Relaxed structures: Sr2PdPtAs2

In Sr2PdPtAs2, every As atom was replaced by P, Sb or Bi. Each began in the structure of Sr2PdPtAs2, and the atoms and the lattice relaxed within its symmetry.

Sr2PdPtAs2 (Pc), relaxed in SOGGA (VASP):
{"group": "Pc", "cell": {"a": 6.028, "b": 6.032, "c": 8.012, "beta": 112.11}, "sites": [["As", "2a", 0.0805, 0.1239, 0.1629], ["As", "2a", 0.5827, 0.3736, 0.6641], ["Pd", "2a", 0.416, 0.3738, 0.3317], ["Pt", "2a", 0.9164, 0.1239, 0.8325], ["Sr", "2a", 0.0001, 0.3756, 0.5004], ["Sr", "2a", 0.5003, 0.1256, 0.0005]]}

Sr2PdPtAs2 (Pc), relaxed in r2SCAN+D3(BJ)-ATM (our DFT code):
{"group": "Pc", "cell": {"a": 6.066, "b": 6.068, "c": 8.083, "beta": 112.03}, "sites": [["As", "2a", 0.4165, 0.3728, 0.3358], ["As", "2a", 0.9205, 0.1232, 0.8378], ["Pd", "2a", 0.5841, 0.3733, 0.6682], ["Pt", "2a", 0.0832, 0.1234, 0.1668], ["Sr", "2a", 0.5, 0.126, 0.9996], ["Sr", "2a", 0.9997, 0.376, 0.4998]]}

Sr2PdPtP2 (Pc), relaxed in PBEsol (our DFT code):
{"group": "Pc", "cell": {"a": 5.931, "b": 5.932, "c": 7.735, "beta": 112.52}, "sites": [["P", "2a", 0.4143, 0.3718, 0.3339], ["P", "2a", 0.9214, 0.122, 0.8372], ["Pd", "2a", 0.5847, 0.3727, 0.6697], ["Pt", "2a", 0.0843, 0.1228, 0.1688], ["Sr", "2a", 0.501, 0.127, 0.9992], ["Sr", "2a", 0.9983, 0.3771, 0.4992]]}

Sr2PdPtP2 (Pc), relaxed in SOGGA (VASP):
{"group": "Pc", "cell": {"a": 5.914, "b": 5.914, "c": 7.709, "beta": 112.54}, "sites": [["P", "2a", 0.4144, 0.3719, 0.3339], ["P", "2a", 0.9214, 0.1221, 0.8371], ["Pd", "2a", 0.5847, 0.3727, 0.6697], ["Pt", "2a", 0.0844, 0.1228, 0.1689], ["Sr", "2a", 0.501, 0.127, 0.9992], ["Sr", "2a", 0.9982, 0.3771, 0.4992]]}

Sr2PdPtP2 (Pc), relaxed in r2SCAN+D3(BJ)-ATM (our DFT code):
{"group": "Pc", "cell": {"a": 5.959, "b": 5.96, "c": 7.782, "beta": 112.45}, "sites": [["P", "2a", 0.4132, 0.3709, 0.3336], ["P", "2a", 0.9226, 0.1211, 0.8378], ["Pd", "2a", 0.5849, 0.3722, 0.6697], ["Pt", "2a", 0.084, 0.1222, 0.1684], ["Sr", "2a", 0.5013, 0.1274, 0.9992], ["Sr", "2a", 0.998, 0.3775, 0.4993]]}

Sr2PdPtSb2 (Pc), relaxed in PBEsol (our DFT code):
{"group": "Pc", "cell": {"a": 6.309, "b": 6.311, "c": 8.506, "beta": 111.89}, "sites": [["Pd", "2a", 0.4179, 0.3748, 0.3344], ["Pt", "2a", 0.9178, 0.1239, 0.8342], ["Sb", "2a", 0.0818, 0.1262, 0.1635], ["Sb", "2a", 0.5814, 0.3742, 0.664], ["Sr", "2a", 0.4997, 0.1247, 0.998], ["Sr", "2a", 0.9973, 0.3736, 0.4979]]}

Sr2PdPtSb2 (Pc), relaxed in SOGGA (VASP):
{"group": "Pc", "cell": {"a": 6.292, "b": 6.295, "c": 8.466, "beta": 111.85}, "sites": [["Pd", "2a", 0.4172, 0.3745, 0.334], ["Pt", "2a", 0.9171, 0.1245, 0.8341], ["Sb", "2a", 0.0823, 0.1252, 0.1638], ["Sb", "2a", 0.5814, 0.3748, 0.6639], ["Sr", "2a", 0.5004, 0.1244, 0.9983], ["Sr", "2a", 0.9976, 0.3742, 0.4979]]}

Sr2PdPtSb2 (Pc), relaxed in r2SCAN+D3(BJ)-ATM (our DFT code):
{"group": "Pc", "cell": {"a": 6.338, "b": 6.338, "c": 8.544, "beta": 111.8}, "sites": [["Pd", "2a", 0.4174, 0.3742, 0.3341], ["Pt", "2a", 0.9175, 0.1241, 0.8348], ["Sb", "2a", 0.0816, 0.1247, 0.1635], ["Sb", "2a", 0.5819, 0.374, 0.664], ["Sr", "2a", 0.5, 0.1248, 0.998], ["Sr", "2a", 0.9976, 0.3746, 0.4975]]}

Sr2PdPtBi2 (Pc), relaxed in PBEsol (our DFT code):
{"group": "Pc", "cell": {"a": 6.388, "b": 6.39, "c": 8.806, "beta": 111.29}, "sites": [["Bi", "2a", 0.0841, 0.1256, 0.1645], ["Bi", "2a", 0.5797, 0.3754, 0.6636], ["Pd", "2a", 0.4202, 0.3748, 0.3388], ["Pt", "2a", 0.9187, 0.1248, 0.8386], ["Sr", "2a", 0.5, 0.1235, 0.9936], ["Sr", "2a", 0.9933, 0.3731, 0.493]]}

Sr2PdPtBi2 (Pc), relaxed in SOGGA (VASP):
{"group": "Pc", "cell": {"a": 6.371, "b": 6.372, "c": 8.773, "beta": 111.31}, "sites": [["Bi", "2a", 0.0841, 0.1254, 0.1643], ["Bi", "2a", 0.5796, 0.3753, 0.6635], ["Pd", "2a", 0.4199, 0.3748, 0.3384], ["Pt", "2a", 0.9185, 0.1248, 0.8381], ["Sr", "2a", 0.5003, 0.1236, 0.9942], ["Sr", "2a", 0.9936, 0.3732, 0.4935]]}

Sr2PdPtBi2 (Pc), relaxed in r2SCAN+D3(BJ)-ATM (our DFT code):
{"group": "Pc", "cell": {"a": 6.415, "b": 6.417, "c": 8.843, "beta": 111.29}, "sites": [["Bi", "2a", 0.0833, 0.1254, 0.1642], ["Bi", "2a", 0.5802, 0.3751, 0.6634], ["Pd", "2a", 0.4201, 0.3745, 0.3384], ["Pt", "2a", 0.9189, 0.1247, 0.8388], ["Sr", "2a", 0.4996, 0.1237, 0.9938], ["Sr", "2a", 0.9939, 0.3735, 0.4934]]}

Sr2PdPtBi2 (Pc), relaxed in HSE06 (our DFT code):
{"group": "Pc", "cell": {"a": 6.467, "b": 6.469, "c": 8.836, "beta": 111.5}, "sites": [["Bi", "2a", 0.0821, 0.1248, 0.1637], ["Bi", "2a", 0.5816, 0.3743, 0.664], ["Pd", "2a", 0.4195, 0.3739, 0.3369], ["Pt", "2a", 0.9181, 0.1236, 0.8376], ["Sr", "2a", 0.4998, 0.1241, 0.9952], ["Sr", "2a", 0.995, 0.3736, 0.4947]]}

Sr2PdPtSb2 (Pc), held on the lattice of Sr2PdPtAs2, relaxed in r2SCAN (our DFT code):
{"group": "Pc", "cell": {"a": 6.101, "b": 6.105, "c": 8.096, "beta": 112.11}, "sites": [["Pd", "2a", 0.584, 0.3752, 0.6676], ["Pt", "2a", 0.084, 0.1253, 0.1687], ["Sb", "2a", 0.4204, 0.3753, 0.3361], ["Sb", "2a", 0.9154, 0.1259, 0.8352], ["Sr", "2a", 0.0021, 0.3743, 0.5006], ["Sr", "2a", 0.4981, 0.1244, 0.9998]]}

Sr2PdPtSb2 (Pc), held on the lattice of Sr2PdPtAs2, relaxed in PBEsol (our DFT code):
{"group": "Pc", "cell": {"a": 6.044, "b": 6.048, "c": 8.035, "beta": 112.11}, "sites": [["Pd", "2a", 0.416, 0.3759, 0.3329], ["Pt", "2a", 0.9164, 0.1259, 0.8313], ["Sb", "2a", 0.0852, 0.1264, 0.1649], ["Sb", "2a", 0.5788, 0.3758, 0.6636], ["Sr", "2a", 0.5023, 0.1242, 0.0001], ["Sr", "2a", 0.9973, 0.3739, 0.4992]]}

Sr2PdPtSb2 (Pc), held on the lattice of Sr2PdPtAs2, relaxed in SOGGA (VASP):
{"group": "Pc", "cell": {"a": 6.029, "b": 6.032, "c": 8.015, "beta": 112.13}, "sites": [["Pd", "2a", 0.4158, 0.3763, 0.3329], ["Pt", "2a", 0.9165, 0.126, 0.8313], ["Sb", "2a", 0.0857, 0.1261, 0.1649], ["Sb", "2a", 0.5784, 0.3755, 0.6636], ["Sr", "2a", 0.5026, 0.1242, 0.0003], ["Sr", "2a", 0.997, 0.3739, 0.499]]}

Sr2PdPtSb2 (Pc), held on the lattice of Sr2PdPtAs2, relaxed in r2SCAN+D3(BJ)-ATM (our DFT code):
{"group": "Pc", "cell": {"a": 6.065, "b": 6.068, "c": 8.081, "beta": 112.0}, "sites": [["Pd", "2a", 0.5838, 0.3754, 0.6668], ["Pt", "2a", 0.0836, 0.1255, 0.1682], ["Sb", "2a", 0.4204, 0.3758, 0.3362], ["Sb", "2a", 0.9157, 0.1264, 0.8355], ["Sr", "2a", 0.0022, 0.374, 0.5009], ["Sr", "2a", 0.4983, 0.1242, 0.0003]]}
